Relaxed structures: Hf2ZrO6

In Hf2ZrO6, every Hf atom was replaced by Ti or Ge. Each began in the structure of Hf2ZrO6, and the atoms and the lattice relaxed within its symmetry.

Hf2ZrO6 (Immm), unstable to distortion according to a learned potential, relaxed in r2SCAN (VASP):
{"group": "Immm", "cell": {"a": 3.573, "b": 5.053, "c": 10.718}, "sites": [["Hf", "4i", 0, 0, 0.3329], ["O", "4h", 0, 0.2472, 0.5], ["O", "8l", 0, 0.2514, 0.1679], ["Zr", "2a", 0, 0, 0]]}

Hf2ZrO6 (Immm), unstable to distortion according to a learned potential, relaxed in PBEsol (VASP):
{"group": "Immm", "cell": {"a": 3.561, "b": 5.036, "c": 10.682}, "sites": [["Hf", "4i", 0, 0, 0.333], ["O", "4h", 0, 0.2476, 0.5], ["O", "8l", 0, 0.2512, 0.1677], ["Zr", "2a", 0, 0, 0]]}

Ti2ZrO6 (Immm), unstable to distortion according to a learned potential, relaxed in r2SCAN (VASP):
{"group": "Immm", "cell": {"a": 3.504, "b": 4.905, "c": 10.305}, "sites": [["O", "4h", 0, 0.2408, 0.5], ["O", "8l", 0, 0.2564, 0.1725], ["Ti", "4i", 0, 0, 0.3296], ["Zr", "2a", 0, 0, 0]]}

Ti2ZrO6 (Immm), unstable to distortion according to a learned potential, relaxed in PBEsol (VASP):
{"group": "Immm", "cell": {"a": 3.494, "b": 4.884, "c": 10.243}, "sites": [["O", "4h", 0, 0.2409, 0.5], ["O", "8l", 0, 0.2569, 0.1727], ["Ti", "4i", 0, 0, 0.3295], ["Zr", "2a", 0, 0, 0]]}

Ge2ZrO6 (Immm), unstable to distortion according to a learned potential, relaxed in r2SCAN (VASP):
{"group": "Immm", "cell": {"a": 3.904, "b": 4.929, "c": 9.357}, "sites": [["Ge", "4i", 0, 0, 0.33], ["O", "4h", 0, 0.2393, 0.5], ["O", "8l", 0, 0.2556, 0.1789], ["Zr", "2a", 0, 0, 0]]}

Ge2ZrO6 (Immm), unstable to distortion according to a learned potential, relaxed in PBEsol (VASP):
{"group": "Immm", "cell": {"a": 3.795, "b": 4.915, "c": 9.56}, "sites": [["Ge", "4i", 0, 0, 0.3295], ["O", "4h", 0, 0.2399, 0.5], ["O", "8l", 0, 0.2559, 0.177], ["Zr", "2a", 0, 0, 0]]}

Ti2ZrO6 (Immm), held on the lattice of Hf2ZrO6, relaxed in r2SCAN (VASP):
{"group": "Immm", "cell": {"a": 3.573, "b": 5.053, "c": 10.718}, "sites": [["O", "4h", 0, 0.2422, 0.5], ["O", "8l", 0, 0.2539, 0.1728], ["Ti", "4i", 0, 0, 0.3272], ["Zr", "2a", 0, 0, 0]]}

Ti2ZrO6 (Immm), held on the lattice of Hf2ZrO6, relaxed in PBEsol (VASP):
{"group": "Immm", "cell": {"a": 3.561, "b": 5.036, "c": 10.682}, "sites": [["O", "4h", 0, 0.2423, 0.5], ["O", "8l", 0, 0.254, 0.173], ["Ti", "4i", 0, 0, 0.3265], ["Zr", "2a", 0, 0, 0]]}
